Relaxed structures: Tl2HgSnSe4

The amount of Te in Tl2HgSnSe4 was varied, by putting it in place of one Se atom in cells of 32 and 8 atoms. In each cell the atoms and the lattice relaxed.

Tl2HgSnSe4 (I-42m), relaxed in HSE06 (our DFT code):
{"group": "I-42m", "cell": {"a": 8.197, "c": 6.99}, "sites": [["Hg", "2a", 0, 0, 0], ["Se", "8i", 0.1698, 0.1698, 0.2687], ["Sn", "2b", 0, 0, 0.5], ["Tl", "4c", 0, 0.5, 0]]}

Tl2HgSnSe4 (I-42m), relaxed in WC (GPAW):
{"group": "I-42m", "cell": {"a": 7.942, "c": 6.864}, "sites": [["Hg", "2a", 0, 0, 0], ["Se", "8i", 0.1785, 0.1785, 0.2669], ["Sn", "2b", 0, 0, 0.5], ["Tl", "4c", 0, 0.5, 0]]}

Te substituting for Se in Tl2HgSnSe4 (I-42m), 6.25% Te, relaxed in HSE06 (our DFT code) (doubtful: the cells may differ in a second way, such as a distortion that only some of them made, so their differences needn't come from the stated change):
32
Lattice="8.3411 -0.0719 -6.9933 -0.0634 8.3326 -6.983 8.3326 -0.0634 6.983" pbc="T T T"
Sn 8.355 8.183 -10.516
Se 6.933 6.813 -8.908
Se 11.071 5.468 -8.672
Sn 12.4 4.139 -6.991
Sn 4.069 4.2 -6.989
Tl 8.161 4.416 -6.976
Se 11.054 2.707 -5.366
Se 5.499 5.542 -5.361
Se 13.831 5.484 -5.366
Se 1.343 6.927 -5.209
Se 9.667 6.871 -5.18
Se 6.946 1.324 -5.011
Hg 4.355 3.915 -3.515
Hg 12.659 3.879 -3.509
Tl 8.674 3.95 -3.48
Tl 0.374 4.096 -3.469
Tl 4.174 7.896 -3.469
Tl 12.588 7.865 -3.48
Sn 8.335 8.203 -3.481
Se 9.789 1.273 -1.925
Se 1.417 1.366 -1.861
Se 6.903 6.852 -1.861
Se 11.075 5.464 -1.701
Se 5.523 2.746 -1.496
Se 13.862 2.677 -1.508
Hg 8.207 0.062 -0.068
Tl 12.186 0.044 0.007
Tl 3.815 0.105 0.002
Hg 16.46 0.078 -0.038
Tl 8.164 4.454 0.002
Se 11.059 2.706 1.622
Te 6.817 1.452 1.88

Te substituting for Se in Tl2HgSnSe4 (I-42m), 6.25% Te, relaxed in PBEsol (our DFT code):
32
Lattice="7.9965 0.0068 -6.8717 0.0032 8.0002 -6.8759 8.0002 0.0032 6.8759" pbc="T T T"
Se 6.59 6.579 -8.724
Se 10.585 5.421 -8.491
Hg 7.968 0.036 -6.866
Tl 7.985 4.011 -6.862
Sn 11.985 4.021 -6.868
Tl 3.926 7.987 -6.89
Hg 8.043 7.964 -6.894
Se 10.571 2.603 -5.264
Se 5.406 5.424 -5.271
Se 13.404 5.435 -5.264
Se 1.411 6.592 -5.055
Se 6.573 1.431 -5.033
Se 9.433 6.574 -5.035
Sn 7.995 0.009 -3.439
Tl 0.087 4.035 -3.401
Hg 4.032 3.971 -3.442
Tl 8.033 3.989 -3.428
Hg 12.018 3.988 -3.441
Tl 3.968 7.917 -3.401
Sn 8.026 7.98 -3.405
Tl 12.017 7.974 -3.428
Se 1.434 1.407 -1.807
Se 9.425 1.416 -1.848
Se 6.597 6.57 -1.807
Se 5.411 2.592 -1.591
Se 13.415 2.592 -1.604
Se 10.593 5.413 -1.629
Tl 11.992 0.022 0.014
Sn 11.998 4.009 -0.002
Tl 8.016 4.08 -0.014
Se 10.579 2.601 1.605
Te 6.484 1.52 1.763

Te substituting for Se in Tl2HgSnSe4 (I-42m), 6.25% Te, relaxed in r2SCAN (our DFT code) (doubtful: the cells may differ in a second way, such as a distortion that only some of them made, so their differences needn't come from the stated change):
32
Lattice="8.1934 -0.007 -7.0023 -0.0128 8.1991 -7.0089 8.1991 -0.0128 7.0089" pbc="T T T"
Sn 8.202 8.17 -10.521
Se 6.8 6.759 -8.922
Se 10.883 5.489 -8.661
Sn 12.249 4.123 -7.004
Tl 8.136 4.183 -6.988
Se 10.86 2.71 -5.388
Se 5.477 5.509 -5.392
Se 13.663 5.513 -5.388
Se 1.385 6.802 -5.167
Se 6.78 1.406 -5.078
Se 9.597 6.776 -5.14
Hg 4.198 3.989 -3.514
Tl 8.333 4.043 -3.484
Hg 12.366 4.007 -3.507
Tl 0.193 4.119 -3.466
Tl 4.067 7.993 -3.466
Tl 12.329 8.04 -3.484
Sn 8.226 8.146 -3.472
Se 1.427 1.384 -1.863
Se 9.627 1.374 -1.913
Se 6.802 6.759 -1.863
Se 10.893 5.48 -1.661
Se 5.49 2.696 -1.57
Se 13.69 2.682 -1.577
Tl 3.937 0.022 0
Hg 8.173 0.013 -0.028
Tl 12.203 0.038 0.02
Hg 16.294 0.078 0.005
Sn 12.264 4.109 -0.001
Tl 8.164 4.249 0
Se 10.877 2.697 1.617
Te 6.688 1.498 1.849

Te substituting for Se in Tl2HgSnSe4 (I-42m), 25% Te, relaxed in HSE06 (our DFT code):
8
Lattice="-4.1519 4.1519 -3.5359 4.1502 -4.1502 -3.5321 -4.1827 -4.1844 3.534" pbc="T T T"
Se 1.399 -1.399 -5.155
Te -1.495 1.495 -5.24
Hg -4.104 4.104 -3.56
Tl 0.008 -4.133 -3.5
Tl -4.202 -0.041 -3.502
Sn 0.018 -0.018 -3.503
Se -1.386 -1.421 -1.908
Se -2.762 -2.798 1.626

Te substituting for Se in Tl2HgSnSe4 (I-42m), 25% Te, relaxed in PBEsol (our DFT code):
8
Lattice="-4.0264 4.0264 -3.4686 4.0194 -4.0194 -3.4521 -4.0668 -4.0737 3.4604" pbc="T T T"
Te -1.515 1.515 -5.164
Se 1.422 -1.422 -5.049
Tl -4.063 -0.025 -3.451
Hg -3.96 3.96 -3.483
Tl -0.022 -4.03 -3.443
Sn 0.009 -0.009 -3.421
Se -1.426 -1.435 -1.84
Se -2.632 -2.648 1.62

Te substituting for Se in Tl2HgSnSe4 (I-42m), 25% Te, relaxed in r2SCAN (our DFT code):
8
Lattice="-4.1428 4.1428 -3.547 4.1315 -4.1315 -3.5206 -4.1491 -4.1604 3.5338" pbc="T T T"
Se 1.408 -1.408 -5.155
Te -1.504 1.504 -5.243
Hg -4.09 4.09 -3.571
Tl -0.011 -4.113 -3.488
Tl -4.179 -0.007 -3.501
Sn 0.017 -0.017 -3.503
Se -1.403 -1.425 -1.911
Se -2.724 -2.757 1.623

Te substituting for Se in Tl2HgSnSe4 (I-42m), 25% Te, relaxed in WC (GPAW):
8
Lattice="-4.0164 4.0164 -3.4743 4.0064 -4.0064 -3.451 -4.0503 -4.0603 3.4626" pbc="T T T"
Te -1.518 1.518 -5.164
Se 1.425 -1.425 -5.044
Tl -4.052 -0.024 -3.454
Hg -3.951 3.951 -3.489
Tl -0.02 -4.015 -3.442
Sn 0.007 -0.007 -3.423
Se -1.433 -1.437 -1.849
Se -2.614 -2.627 1.614
